Relaxed structures: PdAuSn8

Films of PdAuSn8 with (100) faces were cut to different thicknesses. Each has the bulk's composition, and bare surfaces. Indices refer to the conventional cell of the ordered crystal (C2). The in-plane lattice was held at the bulk's, and all atoms relaxed.

The (100) surface of PdAuSn8 (C222), 6.6 Å film, relaxed in PBE:
20
Lattice="6.6296 0 0 0 11.7183 0 0 0 18.5486" pbc="T T F"
Sn 5.45 1.364 7.045
Sn 4.824 6.927 7.138
Sn 1.452 10.816 7.064
Sn 2.042 4.696 7.18
Sn 1.768 7.815 7.817
Sn 5.199 9.923 7.792
Sn 1.514 2.007 8.395
Sn 4.937 4.054 8.381
Au 3.525 0.167 8.855
Pd 0.21 5.907 9.021
Pd 6.42 0.048 9.528
Au 3.104 6.026 9.693
Sn 5.116 7.866 10.154
Sn 1.692 9.913 10.167
Sn 4.862 1.955 10.731
Sn 1.43 4.063 10.757
Sn 1.805 1.068 11.411
Sn 4.587 10.555 11.369
Sn 5.177 4.957 11.485
Sn 1.18 7.223 11.503
